Relaxed structures: HfSi3C2Ge2

In HfSi3C2Ge2 at 6 GPa, every Hf atom was replaced by Nb, Ta or Pb. Each began in the structure of HfSi3C2Ge2, and the atoms and the lattice relaxed at 6 GPa within its symmetry.

HfSi3C2Ge2 (P3m1), at 6 GPa, relaxed in rev-vdW-DF2 (VASP):
{"group": "P3m1", "cell": {"a": 3.011, "c": 14.836}, "sites": [["C", "1a", 0, 0, 0.7037], ["C", "1b", "1/3", "2/3", 0.5355], ["Ge", "1b", "1/3", "2/3", 0.0044], ["Ge", "1c", "2/3", "1/3", 0.328], ["Hf", "1a", 0, 0, 0.8492], ["Si", "1b", "1/3", "2/3", 0.1727], ["Si", "1b", "1/3", "2/3", 0.6645], ["Si", "1c", "2/3", "1/3", 0.494]]}

NbSi3C2Ge2 (P3m1), at 6 GPa, relaxed in rev-vdW-DF2 (VASP):
{"group": "P3m1", "cell": {"a": 2.978, "c": 14.784}, "sites": [["C", "1a", 0, 0, 0.7064], ["C", "1b", "1/3", "2/3", 0.5369], ["Ge", "1b", "1/3", "2/3", 0], ["Ge", "1c", "2/3", "1/3", 0.3275], ["Nb", "1a", 0, 0, 0.8485], ["Si", "1b", "1/3", "2/3", 0.1718], ["Si", "1b", "1/3", "2/3", 0.6663], ["Si", "1c", "2/3", "1/3", 0.4945]]}

TaSi3C2Ge2 (P3m1), at 6 GPa, relaxed in rev-vdW-DF2 (VASP):
{"group": "P3m1", "cell": {"a": 2.977, "c": 14.808}, "sites": [["C", "1a", 0, 0, 0.7068], ["C", "1b", "1/3", "2/3", 0.5374], ["Ge", "1b", "1/3", "2/3", 0], ["Ge", "1c", "2/3", "1/3", 0.3279], ["Si", "1b", "1/3", "2/3", 0.1713], ["Si", "1b", "1/3", "2/3", 0.6659], ["Si", "1c", "2/3", "1/3", 0.4946], ["Ta", "1a", 0, 0, 0.8481]]}

PbSi3C2Ge2 (P3m1), at 6 GPa, relaxed in rev-vdW-DF2 (VASP):
{"group": "P3m1", "cell": {"a": 3.134, "c": 14.665}, "sites": [["C", "1a", 0, 0, 0.6832], ["C", "1b", "1/3", "2/3", 0.5161], ["Ge", "1b", "1/3", "2/3", 0.0481], ["Ge", "1c", "2/3", "1/3", 0.316], ["Pb", "1a", 0, 0, 0.8475], ["Si", "1b", "1/3", "2/3", 0.2112], ["Si", "1b", "1/3", "2/3", 0.65], ["Si", "1c", "2/3", "1/3", 0.4801]]}
